Relaxed structures: GaN5O14

Biaxial strain was applied to GaN5O14 in the (001) plane. Positive strain is tensile. Indices refer to the conventional cell of the ordered crystal (I-4). The atoms and the rest of the lattice relaxed, so that the only stress is the imposed one.

GaN5O14 (I-4), relaxed in r2SCAN+D3(BJ) (VASP):
{"group": "I-4", "cell": {"a": 9.183, "c": 5.752}, "sites": [["Ga", "2a", 0, 0, 0], ["N", "2d", 0, 0.5, 0.75], ["N", "8g", 0.1597, 0.8385, 0.2967], ["O", "4f", 0, 0.5, 0.5532], ["O", "8g", 0.0358, 0.1681, 0.8219], ["O", "8g", 0.0404, 0.777, 0.3035], ["O", "8g", 0.2024, 0.2725, 0.6132]]}

GaN5O14 (I-4), relaxed in rev-vdW-DF2 (VASP):
{"group": "I-4", "cell": {"a": 9.284, "c": 5.802}, "sites": [["Ga", "2a", 0, 0, 0], ["N", "2d", 0, 0.5, 0.75], ["N", "8g", 0.16, 0.8379, 0.2963], ["O", "4f", 0, 0.5, 0.5535], ["O", "8g", 0.036, 0.1674, 0.8224], ["O", "8g", 0.042, 0.7755, 0.304], ["O", "8g", 0.2013, 0.2732, 0.615]]}

GaN5O14 (I-4), +1.5% biaxial strain in the (001) plane, relaxed in r2SCAN+D3(BJ) (VASP):
{"group": "I-4", "cell": {"a": 9.325, "c": 5.678}, "sites": [["Ga", "2a", 0, 0, 0], ["N", "2d", 0, 0.5, 0.75], ["N", "8g", 0.1585, 0.1628, 0.704], ["O", "4f", 0, 0.5, 0.5507], ["O", "8g", 0.0354, 0.1678, 0.8262], ["O", "8g", 0.0458, 0.7805, 0.3117], ["O", "8g", 0.198, 0.2763, 0.6197]]}

GaN5O14 (I-4), +1.5% biaxial strain in the (001) plane, relaxed in rev-vdW-DF2 (VASP):
{"group": "I-4", "cell": {"a": 9.423, "c": 5.732}, "sites": [["Ga", "2a", 0, 0, 0], ["N", "2d", 0, 0.5, 0.75], ["N", "8g", 0.1592, 0.1629, 0.7044], ["O", "4f", 0, 0.5, 0.5511], ["O", "8g", 0.0354, 0.167, 0.8263], ["O", "8g", 0.0472, 0.7789, 0.3111], ["O", "8g", 0.197, 0.2765, 0.6208]]}

GaN5O14 (I-4), +3% biaxial strain in the (001) plane, relaxed in r2SCAN+D3(BJ) (VASP):
{"group": "I-4", "cell": {"a": 9.463, "c": 5.616}, "sites": [["Ga", "2a", 0, 0, 0], ["N", "2d", 0, 0.5, 0.75], ["N", "8g", 0.1554, 0.1654, 0.7047], ["O", "4f", 0, 0.5, 0.5485], ["O", "8g", 0.0346, 0.1674, 0.8303], ["O", "8g", 0.051, 0.7839, 0.3183], ["O", "8g", 0.1932, 0.2791, 0.6247]]}

GaN5O14 (I-4), +3% biaxial strain in the (001) plane, relaxed in rev-vdW-DF2 (VASP):
{"group": "I-4", "cell": {"a": 9.562, "c": 5.658}, "sites": [["Ga", "2a", 0, 0, 0], ["N", "2d", 0, 0.5, 0.75], ["N", "8g", 0.1566, 0.1652, 0.7051], ["O", "4f", 0, 0.5, 0.5485], ["O", "8g", 0.0344, 0.1662, 0.8284], ["O", "8g", 0.0523, 0.7811, 0.3159], ["O", "8g", 0.1927, 0.2791, 0.6256]]}

GaN5O14 (I-4), +4.5% biaxial strain in the (001) plane, relaxed in r2SCAN+D3(BJ) (VASP):
{"group": "I-4", "cell": {"a": 9.601, "c": 5.553}, "sites": [["Ga", "2a", 0, 0, 0], ["N", "2d", 0, 0.5, 0.75], ["N", "8g", 0.1525, 0.1675, 0.7054], ["O", "4f", 0, 0.5, 0.5462], ["O", "8g", 0.0336, 0.1666, 0.8329], ["O", "8g", 0.0558, 0.7865, 0.3228], ["O", "8g", 0.1885, 0.2812, 0.6289]]}

GaN5O14 (I-4), +4.5% biaxial strain in the (001) plane, relaxed in rev-vdW-DF2 (VASP):
{"group": "I-4", "cell": {"a": 9.701, "c": 5.595}, "sites": [["Ga", "2a", 0, 0, 0], ["N", "2d", 0, 0.5, 0.75], ["N", "8g", 0.154, 0.1672, 0.7061], ["O", "4f", 0, 0.5, 0.5463], ["O", "8g", 0.0332, 0.1651, 0.83], ["O", "8g", 0.0571, 0.7832, 0.3191], ["O", "8g", 0.1883, 0.2809, 0.6302]]}

GaN5O14 (I-4), +4.5% biaxial strain in the (001) plane, other dimensions held, relaxed in r2SCAN+D3(BJ) (VASP):
{"group": "I-4", "cell": {"a": 9.601, "c": 5.75}, "sites": [["Ga", "2a", 0, 0, 0], ["N", "2d", 0, 0.5, 0.75], ["N", "8g", 0.1489, 0.1663, 0.7087], ["O", "4f", 0, 0.5, 0.5532], ["O", "8g", 0.0339, 0.168, 0.8417], ["O", "8g", 0.053, 0.7939, 0.324], ["O", "8g", 0.1856, 0.279, 0.6319]]}

GaN5O14 (I-4), +4.5% biaxial strain in the (001) plane, other dimensions held, relaxed in rev-vdW-DF2 (VASP):
{"group": "I-4", "cell": {"a": 9.701, "c": 5.803}, "sites": [["Ga", "2a", 0, 0, 0], ["N", "2d", 0, 0.5, 0.75], ["N", "8g", 0.1516, 0.1658, 0.7101], ["O", "4f", 0, 0.5, 0.5536], ["O", "8g", 0.0335, 0.1657, 0.8371], ["O", "8g", 0.0545, 0.7879, 0.3173], ["O", "8g", 0.186, 0.2788, 0.6337]]}
